Relaxed structures: Al2BP3

Films of Al2BP3 with (100) faces were cut to different thicknesses. Each has the bulk's composition, and bare surfaces. Indices refer to the conventional cell of the ordered crystal (Imm2). The in-plane lattice was held at the bulk's, and all atoms relaxed.

Al2BP3 (Imm2), relaxed in HSE06 (our DFT code):
{"group": "Imm2", "cell": {"a": 3.596, "b": 10.953, "c": 5.252}, "sites": [["Al", "4d", 0, 0.1626, 0.0018], ["B", "2b", 0, 0.5, 0.0056], ["P", "2a", 0, 0, 0.2994], ["P", "4d", 0, 0.3513, 0.2207]]}

Al2BP3 (Imm2), relaxed in r2SCAN (our DFT code):
{"group": "Imm2", "cell": {"a": 3.608, "b": 10.971, "c": 5.258}, "sites": [["Al", "4d", 0, 0.1627, 0.0015], ["B", "2b", 0, 0.5, 0.0063], ["P", "2a", 0, 0, 0.2981], ["P", "4d", 0, 0.3509, 0.2213]]}

Al2BP3 (Imm2), relaxed in r2SCAN+D3(BJ) (our DFT code):
{"group": "Imm2", "cell": {"a": 3.589, "b": 10.929, "c": 5.239}, "sites": [["Al", "4d", 0, 0.1628, 0.0019], ["B", "2b", 0, 0.5, 0.0058], ["P", "2a", 0, 0, 0.2982], ["P", "4d", 0, 0.3509, 0.2212]]}

Al2BP3 (Imm2), relaxed in LDA (SIESTA):
{"group": "Imm2", "cell": {"a": 3.577, "b": 10.91, "c": 5.231}, "sites": [["Al", "4d", 0, 0.1628, 0.0024], ["B", "2b", 0, 0.5, 0.0041], ["P", "2a", 0, 0, 0.2993], ["P", "4d", 0, 0.3511, 0.2208]]}

The (100) surface of Al2BP3 (Imm2), 3.6 Å film, relaxed in HSE06 (our DFT code):
12
Lattice="10.9526 0 0 0 5.2525 0 0 0 14.792" pbc="T T F"
P 5.476 1.229 6.415
P 1.6 1.684 6.366
P 9.352 1.684 6.366
B 0 2.44 7.136
Al 3.646 2.39 7.216
Al 7.307 2.39 7.216
Al 1.83 5.016 7.576
Al 9.122 5.016 7.576
B 5.476 5.066 7.656
P 0 3.856 8.377
P 3.876 4.311 8.426
P 7.076 4.311 8.426

The (100) surface of Al2BP3 (Imm2), 3.6 Å film, relaxed in PBEsol (our DFT code):
12
Lattice="10.9419 0 0 0 5.2521 0 0 0 14.792" pbc="T T F"
P 5.471 1.229 6.405
P 1.595 1.696 6.359
P 9.347 1.696 6.359
B 0 2.439 7.142
Al 3.642 2.378 7.242
Al 7.3 2.378 7.242
Al 1.829 5.004 7.55
Al 9.113 5.004 7.55
B 5.471 5.065 7.65
P 0 3.855 8.387
P 3.876 4.322 8.433
P 7.066 4.322 8.433

The (100) surface of Al2BP3 (Imm2), 3.6 Å film, relaxed in r2SCAN (our DFT code):
12
Lattice="10.9715 0 0 0 5.2581 0 0 0 14.792" pbc="T T F"
P 5.486 1.235 6.421
P 1.604 1.682 6.37
P 9.367 1.682 6.37
B 0 2.442 7.133
Al 3.649 2.394 7.21
Al 7.322 2.394 7.21
Al 1.836 5.023 7.582
Al 9.135 5.023 7.582
B 5.486 5.071 7.659
P 0 3.864 8.371
P 3.881 4.311 8.422
P 7.09 4.311 8.422

The (100) surface of Al2BP3 (Imm2), 3.6 Å film, relaxed in r2SCAN+D3(BJ) (our DFT code):
12
Lattice="10.9293 0 0 0 5.2391 0 0 0 14.792" pbc="T T F"
P 5.465 1.226 6.412
P 1.6 1.678 6.357
P 9.329 1.678 6.357
B 0 2.434 7.129
Al 3.637 2.386 7.212
Al 7.292 2.386 7.212
Al 1.827 5.006 7.58
Al 9.102 5.006 7.58
B 5.465 5.054 7.663
P 0 3.846 8.38
P 3.865 4.297 8.435
P 7.064 4.297 8.435

The (100) surface of Al2BP3 (Imm2), 3.6 Å film, relaxed in LDA (SIESTA):
12
Lattice="10.9095 0 0 0 5.2309 0 0 0 14.792" pbc="T T F"
P 1.594 1.682 6.345
P 9.315 1.682 6.345
P 5.455 1.228 6.374
B 0 2.432 7.148
Al 3.634 2.372 7.226
Al 7.275 2.372 7.226
Al 1.82 4.988 7.566
B 5.455 5.048 7.645
Al 9.089 4.988 7.566
P 0 3.844 8.418
P 3.86 4.297 8.447
P 7.049 4.297 8.447

The (100) surface of Al2BP3 (Imm2), 5.4 Å film, relaxed in HSE06 (our DFT code):
18
Lattice="10.9526 0 0 0 5.2525 0 0 0 16.5841" pbc="T T F"
P 1.566 1.477 6.275
P 9.387 1.477 6.275
P 5.476 1.068 6.45
Al 3.625 2.446 6.783
Al 7.328 2.446 6.783
B 0 2.387 6.914
Al 1.763 0.184 8.292
B 5.476 0.16 8.292
Al 9.189 0.184 8.292
P 0 3.791 8.292
P 3.831 4.265 8.292
P 7.122 4.265 8.292
B 0 2.387 9.67
Al 3.625 2.446 9.801
Al 7.328 2.446 9.801
P 5.476 1.068 10.134
P 1.566 1.477 10.309
P 9.387 1.477 10.309

The (100) surface of Al2BP3 (Imm2), 5.4 Å film, relaxed in PBEsol (our DFT code):
18
Lattice="10.9419 0 0 0 5.2521 0 0 0 16.5841" pbc="T T F"
P 1.557 1.478 6.266
P 9.385 1.478 6.266
P 5.471 1.049 6.445
Al 3.622 2.437 6.801
Al 7.32 2.437 6.801
B 0 2.385 6.923
Al 1.761 0.199 8.292
B 5.471 0.172 8.292
Al 9.181 0.199 8.292
P 0 3.793 8.292
P 3.831 4.279 8.292
P 7.111 4.279 8.292
B 0 2.385 9.662
Al 3.622 2.437 9.783
Al 7.32 2.437 9.783
P 5.471 1.049 10.139
P 1.557 1.478 10.318
P 9.385 1.478 10.318

The (100) surface of Al2BP3 (Imm2), 5.4 Å film, relaxed in r2SCAN (our DFT code):
18
Lattice="10.9715 0 0 0 5.2581 0 0 0 16.5841" pbc="T T F"
P 1.573 1.479 6.277
P 9.399 1.479 6.277
P 5.486 1.078 6.443
Al 3.632 2.45 6.777
Al 7.34 2.45 6.777
B 0 2.388 6.907
Al 1.77 0.179 8.292
B 5.486 0.16 8.292
Al 9.201 0.179 8.292
P 0 3.795 8.292
P 3.836 4.265 8.292
P 7.136 4.265 8.292
B 0 2.388 9.677
Al 3.632 2.45 9.807
Al 7.34 2.45 9.807
P 5.486 1.078 10.141
P 1.573 1.479 10.307
P 9.399 1.479 10.307

The (100) surface of Al2BP3 (Imm2), 5.4 Å film, relaxed in r2SCAN+D3(BJ) (our DFT code):
18
Lattice="10.9293 0 0 0 5.2391 0 0 0 16.5841" pbc="T T F"
P 1.568 1.471 6.274
P 9.361 1.471 6.274
P 5.465 1.068 6.44
Al 3.619 2.445 6.775
Al 7.31 2.445 6.775
B 0 2.38 6.906
Al 1.763 0.182 8.292
B 5.465 0.162 8.292
Al 9.166 0.182 8.292
P 0 3.781 8.292
P 3.821 4.249 8.292
P 7.108 4.249 8.292
B 0 2.38 9.678
Al 3.619 2.445 9.809
Al 7.31 2.445 9.809
P 5.465 1.068 10.144
P 1.568 1.471 10.31
P 9.361 1.471 10.31

The (100) surface of Al2BP3 (Imm2), 5.4 Å film, relaxed in LDA (SIESTA):
18
Lattice="10.9095 0 0 0 5.2309 0 0 0 16.5841" pbc="T T F"
P 1.561 1.46 6.263
P 9.349 1.46 6.263
P 5.455 1.042 6.435
Al 3.613 2.437 6.788
Al 7.296 2.437 6.788
B 0 2.382 6.916
Al 1.76 0.195 8.292
B 5.455 0.179 8.292
Al 9.15 0.195 8.292
P 0 3.794 8.292
P 3.818 4.256 8.292
P 7.092 4.256 8.292
B 0 2.382 9.668
Al 3.613 2.437 9.797
Al 7.296 2.437 9.797
P 5.455 1.042 10.149
P 1.561 1.46 10.321
P 9.349 1.46 10.321

The (100) surface of Al2BP3 (Imm2), 7.2 Å film, relaxed in HSE06 (our DFT code):
24
Lattice="10.9526 0 0 0 5.2525 0 0 0 18.3761" pbc="T T F"
P 1.55 1.503 6.276
P 9.402 1.503 6.276
P 5.476 1.022 6.478
Al 3.634 2.375 6.873
Al 7.319 2.375 6.873
B 0 2.385 7.002
Al 1.772 0.119 8.176
Al 9.181 0.119 8.176
B 5.476 0.068 8.252
P 3.834 4.201 8.275
P 7.119 4.201 8.275
P 0 3.766 8.381
P 5.476 1.139 9.995
P 1.643 1.575 10.101
P 9.31 1.575 10.101
B 0 2.694 10.124
Al 3.704 2.745 10.201
Al 7.248 2.745 10.201
B 5.476 5.011 11.375
Al 1.843 5.001 11.503
Al 9.11 5.001 11.503
P 0 3.649 11.899
P 3.926 4.129 12.1
P 7.027 4.129 12.1

The (100) surface of Al2BP3 (Imm2), 7.2 Å film, relaxed in PBEsol (our DFT code):
24
Lattice="10.9419 0 0 0 5.2521 0 0 0 18.3761" pbc="T T F"
P 1.54 1.502 6.273
P 9.402 1.502 6.273
P 5.471 1.008 6.479
Al 3.627 2.361 6.904
Al 7.315 2.361 6.904
B 0 2.383 7.012
Al 1.767 0.125 8.181
Al 9.175 0.125 8.181
B 5.471 0.075 8.253
P 3.833 4.214 8.278
P 7.109 4.214 8.278
P 0 3.763 8.383
P 5.471 1.137 9.993
P 1.638 1.588 10.099
P 9.304 1.588 10.099
B 0 2.701 10.123
Al 3.704 2.752 10.196
Al 7.237 2.752 10.196
B 5.471 5.009 11.364
Al 1.844 4.987 11.472
Al 9.098 4.987 11.472
P 0 3.635 11.897
P 3.931 4.128 12.103
P 7.011 4.128 12.103

The (100) surface of Al2BP3 (Imm2), 7.2 Å film, relaxed in r2SCAN (our DFT code):
24
Lattice="10.9715 0 0 0 5.2581 0 0 0 18.3761" pbc="T T F"
P 1.559 1.505 6.279
P 9.413 1.505 6.279
P 5.486 1.03 6.473
Al 3.641 2.382 6.859
Al 7.33 2.382 6.859
B 0 2.389 6.991
Al 1.779 0.115 8.173
B 5.486 0.066 8.25
Al 9.193 0.115 8.173
P 3.838 4.199 8.274
P 7.134 4.199 8.274
P 0 3.774 8.369
P 5.486 1.145 10.007
P 1.648 1.57 10.102
P 9.324 1.57 10.102
B 0 2.695 10.126
Al 3.707 2.744 10.204
Al 7.265 2.744 10.204
B 5.486 5.018 11.385
Al 1.844 5.011 11.517
Al 9.127 5.011 11.517
P 0 3.66 11.904
P 3.927 4.134 12.098
P 7.044 4.134 12.098

The (100) surface of Al2BP3 (Imm2), 7.2 Å film, relaxed in r2SCAN+D3(BJ) (our DFT code):
24
Lattice="10.9293 0 0 0 5.2391 0 0 0 18.3761" pbc="T T F"
P 1.553 1.497 6.274
P 9.376 1.497 6.274
P 5.465 1.019 6.472
Al 3.629 2.375 6.86
Al 7.3 2.375 6.86
B 0 2.381 6.99
Al 1.772 0.117 8.171
Al 9.157 0.117 8.171
B 5.465 0.068 8.253
P 3.823 4.184 8.28
P 7.106 4.184 8.28
P 0 3.761 8.369
P 5.465 1.141 10.007
P 1.641 1.564 10.096
P 9.288 1.564 10.096
B 0 2.688 10.123
Al 3.693 2.736 10.206
Al 7.237 2.736 10.206
B 5.465 5.001 11.386
Al 1.836 4.995 11.516
Al 9.094 4.995 11.516
P 0 3.639 11.904
P 3.911 4.117 12.102
P 7.018 4.117 12.102

The (100) surface of Al2BP3 (Imm2), 7.2 Å film, relaxed in LDA (SIESTA):
24
Lattice="10.9095 0 0 0 5.2309 0 0 0 18.3761" pbc="T T F"
P 1.543 1.484 6.267
P 9.367 1.484 6.267
P 5.455 0.998 6.467
Al 3.62 2.363 6.881
Al 7.29 2.363 6.881
B 0 2.379 7.005
Al 1.766 0.124 8.183
Al 9.144 0.124 8.183
B 5.455 0.079 8.255
P 3.817 4.189 8.283
P 7.092 4.189 8.283
P 0 3.763 8.384
P 5.455 1.147 9.992
P 1.637 1.574 10.093
P 9.272 1.574 10.093
B 0 2.695 10.121
Al 3.689 2.739 10.193
Al 7.221 2.739 10.193
B 5.455 4.995 11.371
Al 1.835 4.978 11.495
Al 9.075 4.978 11.495
P 0 3.613 11.909
P 3.912 4.099 12.109
P 6.997 4.099 12.109

The (100) surface of Al2BP3 (Imm2), 9.0 Å film, relaxed in HSE06 (our DFT code):
30
Lattice="10.9526 0 0 0 5.2525 0 0 0 20.1682" pbc="T T F"
P 1.555 1.483 6.258
P 9.398 1.483 6.258
P 5.476 1.01 6.549
Al 3.627 2.367 6.866
Al 7.325 2.367 6.866
B 0 2.347 6.987
Al 1.751 0.094 8.169
Al 9.202 0.094 8.169
P 3.827 4.21 8.249
P 7.126 4.21 8.249
B 5.476 0.067 8.342
P 0 3.734 8.365
P 5.476 1.129 10.084
P 1.611 1.486 10.084
P 9.342 1.486 10.084
B 0 2.655 10.084
Al 3.647 2.702 10.084
Al 7.306 2.702 10.084
B 5.476 0.067 11.826
P 0 3.734 11.803
P 3.827 4.21 11.919
P 7.126 4.21 11.919
Al 1.751 0.094 11.999
Al 9.202 0.094 11.999
B 0 2.347 13.182
Al 3.627 2.367 13.302
Al 7.325 2.367 13.302
P 5.476 1.01 13.619
P 1.555 1.483 13.91
P 9.398 1.483 13.91

The (100) surface of Al2BP3 (Imm2), 9.0 Å film, relaxed in PBEsol (our DFT code):
30
Lattice="10.9419 0 0 0 5.2521 0 0 0 20.1682" pbc="T T F"
P 1.546 1.484 6.253
P 9.396 1.484 6.253
P 5.471 0.991 6.562
Al 3.621 2.353 6.905
Al 7.321 2.353 6.905
B 0 2.341 6.998
Al 1.743 0.101 8.17
Al 9.199 0.101 8.17
P 3.825 4.223 8.255
P 7.117 4.223 8.255
B 5.471 0.072 8.355
P 0 3.729 8.367
P 5.471 1.13 10.084
P 1.6 1.492 10.084
P 9.342 1.492 10.084
B 0 2.663 10.084
Al 3.637 2.702 10.084
Al 7.304 2.702 10.084
B 5.471 0.072 11.813
P 0 3.729 11.801
P 3.825 4.223 11.913
P 7.117 4.223 11.913
Al 1.743 0.101 11.998
Al 9.199 0.101 11.998
B 0 2.341 13.17
Al 3.621 2.353 13.263
Al 7.321 2.353 13.263
P 5.471 0.991 13.607
P 1.546 1.484 13.915
P 9.396 1.484 13.915

The (100) surface of Al2BP3 (Imm2), 9.0 Å film, relaxed in r2SCAN (our DFT code):
30
Lattice="10.9715 0 0 0 5.2581 0 0 0 20.1682" pbc="T T F"
P 1.562 1.485 6.258
P 9.409 1.485 6.258
P 5.486 1.019 6.534
Al 3.635 2.374 6.85
Al 7.337 2.374 6.85
B 0 2.351 6.976
Al 1.757 0.092 8.166
Al 9.214 0.092 8.166
P 3.831 4.208 8.246
P 7.14 4.208 8.246
B 5.486 0.066 8.333
P 0 3.742 8.356
P 5.486 1.135 10.084
P 1.619 1.483 10.084
P 9.353 1.483 10.084
B 0 2.653 10.084
Al 3.653 2.703 10.084
Al 7.319 2.703 10.084
B 5.486 0.066 11.836
P 0 3.742 11.813
P 3.831 4.208 11.922
P 7.14 4.208 11.922
Al 1.757 0.092 12.002
Al 9.214 0.092 12.002
B 0 2.351 13.192
Al 3.635 2.374 13.318
Al 7.337 2.374 13.318
P 5.486 1.019 13.634
P 1.562 1.485 13.91
P 9.409 1.485 13.91

The (100) surface of Al2BP3 (Imm2), 9.0 Å film, relaxed in r2SCAN+D3(BJ) (our DFT code):
30
Lattice="10.9293 0 0 0 5.2391 0 0 0 20.1682" pbc="T T F"
P 1.557 1.476 6.259
P 9.372 1.476 6.259
P 5.465 1.009 6.537
Al 3.623 2.368 6.854
Al 7.307 2.368 6.854
B 0 2.343 6.98
Al 1.75 0.093 8.169
Al 9.179 0.093 8.169
B 5.465 0.068 8.339
P 3.817 4.194 8.253
P 7.113 4.194 8.253
P 0 3.728 8.361
P 5.465 1.133 10.084
P 1.612 1.478 10.084
P 9.318 1.478 10.084
B 0 2.646 10.084
Al 3.638 2.693 10.084
Al 7.291 2.693 10.084
B 5.465 0.068 11.829
P 0 3.728 11.808
P 3.817 4.194 11.915
P 7.113 4.194 11.915
Al 1.75 0.093 11.999
Al 9.179 0.093 11.999
B 0 2.343 13.188
Al 3.623 2.368 13.314
Al 7.307 2.368 13.314
P 5.465 1.009 13.631
P 1.557 1.476 13.909
P 9.372 1.476 13.909

The (100) surface of Al2BP3 (Imm2), 9.0 Å film, relaxed in LDA (SIESTA):
30
Lattice="10.9095 0 0 0 5.2309 0 0 0 20.1682" pbc="T T F"
P 1.548 1.464 6.251
P 9.361 1.464 6.251
P 5.455 0.982 6.547
Al 3.613 2.352 6.884
Al 7.296 2.352 6.884
B 0 2.337 6.994
Al 1.743 0.099 8.177
Al 9.167 0.099 8.177
P 3.81 4.199 8.259
P 7.099 4.199 8.259
B 5.455 0.076 8.354
P 0 3.729 8.369
P 5.455 1.137 10.084
P 1.603 1.483 10.084
P 9.306 1.483 10.084
B 0 2.656 10.084
Al 3.627 2.694 10.084
Al 7.282 2.694 10.084
B 5.455 0.076 11.814
P 0 3.729 11.799
P 3.81 4.199 11.909
P 7.099 4.199 11.909
Al 1.743 0.099 11.992
Al 9.167 0.099 11.992
B 0 2.337 13.174
Al 3.613 2.352 13.284
Al 7.296 2.352 13.284
P 5.455 0.982 13.621
P 1.548 1.464 13.917
P 9.361 1.464 13.917
